Magnetic moments of VCrSi4 (P2)

The starting structure is Materials Project mp-1216378.

VASP relaxed the atoms and the lattice in PBE, with PBE PAW potentials (Si, V_pv, Cr_pv), a 520 eV cutoff, Gaussian smearing of 0.1 eV and 7×2×7 k-points along the computed cell's own vectors. The spins are collinear and spin–orbit coupling is left out, so no moment has an orbital part. An atom's moment is the part within a sphere round it, so the atoms' moments needn't add up to the cell's.

Computing times, on virtual CPUs of a shared Intel Xeon server
Method | k-points | Work | Runs | Total CPU time
PBE (VASP) | 7×2×7 | 1 cell of 18 atoms, relaxed | 4 | 4.8 h
A total includes any relaxation, mostly from another method's geometry, and further runs for band edges, spin states, other properties or references, whose cells and meshes can differ.

The PBE formation energy is against the pure elements, each relaxed by the same method, and has no fitted corrections. In a test on known compounds, such values lay typically 0.05 eV per atom from measured enthalpies, and over 0.18 in one case of ten. It doesn't show whether the crystal is stable against other compounds.

Net spin moment of the 18-atom cell: PBE gives 0.01 μB
Formation energy: PBE gives −0.408 eV/atom
Volume: PBE gives 12.34 Å³ per atom

In PBE the state given has no atom with a moment of 0.1 μB or more, and no gap or one of under 0.1 eV. Its spins started with sizes of 2.5 μB on V and 3 μB on Cr. The crystal was first relaxed from a start with parallel spins, and two other patterns of signs were then tried at that geometry. Both ended with much the same moments as the first. An order that wasn't tried may lie lower. The relaxation kept the symmetry of the atoms and their starting spins. Any distortions of under 0.02 Å were then averaged out.

The crystal is monoclinic (P2). Its 18-atom cell in fractional coordinates:
a, b, c = 4.49, 12.666, 4.5 Å; α, β, γ = 90°, 119.81°, 90°
Si 0.8371 0.9159 0.6695
Si 0.8347 0.417 0.672
Si 0.3299 0.7505 0.1637
Si 0.3264 0.2508 0.1619
Si 0.8359 0.5837 0.166
Si 0.8342 0.0822 0.1609
Si 0.1629 0.9159 0.3305
Si 0.1653 0.417 0.328
Si 0.6701 0.7505 0.8363
Si 0.6736 0.2508 0.8381
Si 0.1641 0.5837 0.834
Si 0.1658 0.0822 0.8391
V 0 0.2498 0.5
V 0.5 0.5837 0.5
V 0.5 0.0831 0.5
Cr 0.5 0.9158 0
Cr 0.5 0.4163 0
Cr 0 0.7513 0.5

Spin moments in μB, in the same order of atoms:
PBE: 0.00 0.00 0.00 0.00 0.00 0.00 0.00 0.00 0.00 0.00 0.00 0.00 0.00 0.00 0.00 0.00 0.00 0.00